Relaxed structures: TaNi3

In TaNi3, every Ta atom was replaced by Ti, Nb or W. Each began in the structure of TaNi3, and the atoms and the lattice relaxed within its symmetry.

TaNi3 (P21/m), relaxed in r2SCAN (VASP):
{"group": "P2_1/m", "cell": {"a": 4.502, "b": 5.078, "c": 8.57, "beta": 100.83}, "sites": [["Ni", "2e", 0.1341, 0.75, 0.3759], ["Ni", "2e", 0.2987, 0.75, 0.8734], ["Ni", "4f", 0.2052, 0.0014, 0.1232], ["Ni", "4f", 0.3864, 0.5026, 0.6267], ["Ta", "2e", 0.1124, 0.25, 0.3782], ["Ta", "2e", 0.2899, 0.25, 0.8725]]}

TaNi3 (P21/m), relaxed in PBEsol (VASP):
{"group": "P2_1/m", "cell": {"a": 4.485, "b": 5.058, "c": 8.537, "beta": 100.82}, "sites": [["Ni", "2e", 0.1339, 0.75, 0.376], ["Ni", "2e", 0.2986, 0.75, 0.8734], ["Ni", "4f", 0.2053, 0.0013, 0.1233], ["Ni", "4f", 0.3857, 0.5024, 0.6266], ["Ta", "2e", 0.1129, 0.25, 0.378], ["Ta", "2e", 0.29, 0.25, 0.8727]]}

NbNi3 (P21/m), relaxed in PBEsol (VASP):
{"group": "P2_1/m", "cell": {"a": 4.482, "b": 5.056, "c": 8.543, "beta": 100.81}, "sites": [["Nb", "2e", 0.1136, 0.25, 0.3782], ["Nb", "2e", 0.2893, 0.25, 0.8725], ["Ni", "2e", 0.1349, 0.75, 0.3759], ["Ni", "2e", 0.2982, 0.75, 0.8735], ["Ni", "4f", 0.2055, 0.0014, 0.1232], ["Ni", "4f", 0.3852, 0.5022, 0.6268]]}

WNi3 (P21/m), relaxed in PBEsol (VASP):
{"group": "P2_1/m", "cell": {"a": 4.414, "b": 5.0, "c": 8.473, "beta": 100.47}, "sites": [["Ni", "2e", 0.1196, 0.75, 0.3735], ["Ni", "2e", 0.2966, 0.75, 0.8757], ["Ni", "4f", 0.2057, 0.0015, 0.1229], ["Ni", "4f", 0.3849, 0.0001, 0.6268], ["W", "2e", 0.1147, 0.25, 0.3772], ["W", "2e", 0.2898, 0.25, 0.8726]]}

WNi3 (P21/m), held on the lattice of TaNi3, relaxed in r2SCAN (VASP):
{"group": "P2_1/m", "cell": {"a": 4.502, "b": 5.077, "c": 8.57, "beta": 100.83}, "sites": [["Ni", "2e", 0.1162, 0.75, 0.3731], ["Ni", "2e", 0.2975, 0.75, 0.8762], ["Ni", "4f", 0.2054, 0.0014, 0.1228], ["Ni", "4f", 0.3856, 0.5002, 0.627], ["W", "2e", 0.1136, 0.25, 0.3774], ["W", "2e", 0.2892, 0.25, 0.8724]]}

WNi3 (P21/m), held on the lattice of TaNi3, relaxed in PBEsol (VASP):
{"group": "P2_1/m", "cell": {"a": 4.485, "b": 5.059, "c": 8.537, "beta": 100.82}, "sites": [["Ni", "2e", 0.117, 0.75, 0.3735], ["Ni", "2e", 0.2971, 0.75, 0.8759], ["Ni", "4f", 0.2055, 0.0013, 0.1229], ["Ni", "4f", 0.3849, 0.5, 0.6268], ["W", "2e", 0.1143, 0.25, 0.3771], ["W", "2e", 0.2895, 0.25, 0.8727]]}
